Crystal record: Cs2CrF5 (P4/mmm)

This crystal was derived from Cs2MoF5 (P4/mmm) by replacing Mo by Cr.

The geometry is from r2SCAN (VASP, 520 eV cutoff) under symmetry constraints. Single-point runs followed with G0W0@r2SCAN (VASP). Values from PBEsol (VASP) and the machine-learned potential PET-OMat-S follow a separate relaxation.

Computing times, on virtual CPUs of a shared Intel Xeon server
Method | k-points | One run
r2SCAN (VASP) | 5×5×5 | not given
r2SCAN (GPAW) | 5×5×5 | 20 min on 8 CPUs
PBEsol (VASP) | 5×5×5 | not given
HSE06 (VASP) | 2×2×2 | not given
G0W0@r2SCAN (VASP) | 2×2×2 | not given
evGW0@r2SCAN (VASP) | 2×2×2 | not given
PET-OMat-S | n/a | under 1 s on 1 CPU
PBEsol+DMFT (w2dynamics) | 10×6×6 | not given
One run is the wall time to compute the 16-atom cell from scratch, at fixed geometry with those k-points, plus any analysis of its bands, orbitals and charges, which differs between methods. Semilocal runs correct the energies, forces and stresses of HSE06 (VASP) for a coarse k-mesh, and a single run's time leaves them out. DMFT's k-points and times are for primitive cells, which can have fewer atoms, and one run covers its bands and all the iterations of its loop.

The G0W0@r2SCAN gap is rough, as its basis and k-mesh aren't fully converged. Bulk Cs2CrF5 was computed with one antiparallel order, which can lower its symmetry. At its relaxed geometry under PBEsol, the parallel order ends about 25 meV per magnetic atom higher, and no other order was tried.

data_Cs2CrF5
_symmetry_space_group_name_H-M 'P4/mmm'
_symmetry_Int_Tables_number 123
_cell_length_a 6.602
_cell_length_b 6.602
_cell_length_c 3.942
_cell_angle_alpha 90
_cell_angle_beta 90
_cell_angle_gamma 90
loop_
_atom_site_label
_atom_site_fract_x
_atom_site_fract_y
_atom_site_fract_z
F1 0 0 0.5
F2 0.204 0.204 0
Cr1 0 0 0
Cs1 0 0.5 0.5

Property | Method and value
Band gap (eV) | r2SCAN gives 2.56, G0W0@r2SCAN gives 6.49, PBEsol gives 1.37
Formation energy (eV/atom) | r2SCAN gives −3.142, PBEsol gives −2.807
Volume per atom (Å³) | r2SCAN gives 21.48, PBEsol gives 20.91, PET-OMat-S gives 22.84
Bulk modulus (GPa) | PET-OMat-S gives 22

In r2SCAN the gap is indirect; the valence edge is mainly Cr d; the conduction edge is mainly Cr d. The self-consistent evGW0@r2SCAN in the program VASP gives a band gap of 6.94 eV. Dynamical mean-field theory (PBEsol+DMFT in w2dynamics; U = 5.7 eV and J = 0.7 eV on Cr d; a static U of 12 eV on F p) describes the paramagnet at 600 K. Such results depend on U and J, and a gap is typically 0.6 eV off. The paramagnet is an insulator, whose states are 87% Cr d just below the gap and 90% just above. It has a gap of about 3.2 eV and unscreened d moments of up to 2.9 μB.

At 0 K, PET-OMat-S finds no imaginary vibration at the zone centre.